Relaxed structures: CuCrS2

Biaxial strain was applied to CuCrS2 in the (0001) plane. Positive strain is tensile. The atoms and the rest of the lattice relaxed, so that the only stress is the imposed one.

CuCrS2 (R3m), spin-polarized, relaxed in LDA (SIESTA):
{"group": "R3m", "cell": {"a": 3.419, "c": 18.075}, "sites": [["Cr", "3a", 0, 0, 0.0001], ["Cu", "3a", 0, 0, 0.8543], ["S", "3a", 0, 0, 0.2553], ["S", "3a", 0, 0, 0.734]]}

CuCrS2 (R3m), +1% biaxial strain in the (0001) plane, spin-polarized, relaxed in r2SCAN (VASP):
{"group": "R3m", "cell": {"a": 3.547, "c": 18.23}, "sites": [["Cr", "3a", 0, 0, 0.0007], ["Cu", "3a", 0, 0, 0.8544], ["S", "3a", 0, 0, 0.2544], ["S", "3a", 0, 0, 0.7343]]}

CuCrS2 (R3m), +2% biaxial strain in the (0001) plane, spin-polarized, relaxed in r2SCAN (VASP):
{"group": "R3m", "cell": {"a": 3.582, "c": 18.119}, "sites": [["Cr", "3a", 0, 0, 0.9992], ["Cu", "3a", 0, 0, 0.1452], ["S", "3a", 0, 0, 0.2661], ["S", "3a", 0, 0, 0.7458]]}

CuCrS2 (R3m), +3% biaxial strain in the (0001) plane, spin-polarized, relaxed in r2SCAN (VASP):
{"group": "R3m", "cell": {"a": 3.617, "c": 18.017}, "sites": [["Cr", "3a", 0, 0, 0.001], ["Cu", "3a", 0, 0, 0.8551], ["S", "3a", 0, 0, 0.2541], ["S", "3a", 0, 0, 0.7335]]}

CuCrS2 (R3m), +3% biaxial strain in the (0001) plane, spin-polarized, relaxed in PBEsol (Quantum ESPRESSO) (doubtful):
{"group": "R3m", "cell": {"a": 3.565, "c": 17.731}, "sites": [["Cr", "3a", 0, 0, 0.0008], ["Cu", "3a", 0, 0, 0.8557], ["S", "3a", 0, 0, 0.2543], ["S", "3a", 0, 0, 0.7329]]}

CuCrS2 (R3m), +3% biaxial strain in the (0001) plane, spin-polarized, relaxed in LDA (SIESTA):
{"group": "R3m", "cell": {"a": 3.522, "c": 17.723}, "sites": [["Cr", "3a", 0, 0, 0.0007], ["Cu", "3a", 0, 0, 0.8556], ["S", "3a", 0, 0, 0.2548], ["S", "3a", 0, 0, 0.7327]]}

CuCrS2 (R3m), +3% biaxial strain in the (0001) plane, other dimensions held, spin-polarized, relaxed in r2SCAN (VASP):
{"group": "R3m", "cell": {"a": 3.617, "c": 18.345}, "sites": [["Cr", "3a", 0, 0, 0.0008], ["Cu", "3a", 0, 0, 0.8545], ["S", "3a", 0, 0, 0.2547], ["S", "3a", 0, 0, 0.7337]]}

CuCrS2 (R3m), +3% biaxial strain in the (0001) plane, other dimensions held, spin-polarized, relaxed in PBEsol (Quantum ESPRESSO) (doubtful):
{"group": "R3m", "cell": {"a": 3.565, "c": 18.104}, "sites": [["Cr", "3a", 0, 0, 0.0006], ["Cu", "3a", 0, 0, 0.8551], ["S", "3a", 0, 0, 0.2548], ["S", "3a", 0, 0, 0.7331]]}
